Rb2LiI3Br6 (C2/m)

Rb2LiI3Br6 was modelled from CsIBr2 (R-3m) by replacing 66.7% of the Cs by Rb in an ordered pattern, then replacing Cs by Li.

How was it computed?
VASP relaxed the cell in HSE06, with PBE PAW potentials (Li_sv, Br, Rb_sv, I_GW), a 520 eV cutoff, Gaussian smearing of 0.02 eV, 25% exact exchange screened at 0.2 1/Å, and energies, forces and stresses corrected to twice the k-points along each axis by r2SCAN's change. A copy was also relaxed with r2SCAN (VASP).

Computing times, on virtual CPUs of a shared Intel Xeon server
Method | k-points | One run
HSE06 (VASP) | 3×2×3 | not given
r2SCAN (VASP) | 4×3×4 | not given
rSCAN (GPAW) | 4×3×4 | 6 min on 4 CPUs
mBEEF (VASP) | 4×3×4 | not given
CAM-B3LYP (VASP) | 3×2×3 | not given
One run is the wall time to compute the 12-atom cell from scratch, at fixed geometry with those k-points, plus any analysis of its bands, orbitals and charges, which differs between methods. Semilocal runs correct the energies, forces and stresses of HSE06 (VASP) for a coarse k-mesh, and a single run's time leaves them out.

An atom moved by 1.0 Å as the cell relaxed, so its bonds may not be those that it was built with. The cell's proportions changed by 26% as it relaxed. A machine-learned potential finds that this structure, once disturbed, distorts and gains at least 52 meV per atom. Spin-orbit coupling is left out of the properties listed below, though the crystal holds I. The formation energy's elemental references include the Br2 molecule and the I2 molecule. The HSE06 k-mesh is coarse, which can put its gap about 0.05 eV off.

What does the calculation predict?
Property | HSE06 | r2SCAN
Band gap (eV) | 2.94 | 1.92
Formation energy (eV/atom) | −0.965 | −1.086
Volume per atom (Å³) | 43.38 | 39.72
Harmonic-mean electron mass (m_e) | 0.793 | 0.895

In HSE06 the gap is nearly direct. CAM-B3LYP typically makes a semiconductor's gap 2.5 eV too wide. The hybrid CAM-B3LYP in the program VASP disagrees on the band gap, giving 5.87 eV. Local-orbital PBEsol+D3(BJ) in the program SIESTA disagrees on the volume per atom, giving 32.69 Å³.

What is known of its stability?
At 0 K, the machine-learned potential PET-OMAD-S finds it unstable, with imaginary vibration at the zone centre (down to 96i cm⁻¹).

Where are the atoms?
Monoclinic, C2/m (No. 12), with a = 18.488 Å, b = 7.620 Å, c = 7.750 Å, β = 107.5°
Br 4i (0.4054, 0, 0.207), 4i (0.2998, 0, 0.626), 4i (0.0346, 0, 0.781)
I 2b (0, 1/2, 0), 4i (0.1661, 0, 0.703)
Rb 4i (0.1604, 0, 0.211)
Li 2d (0, 1/2, 1/2)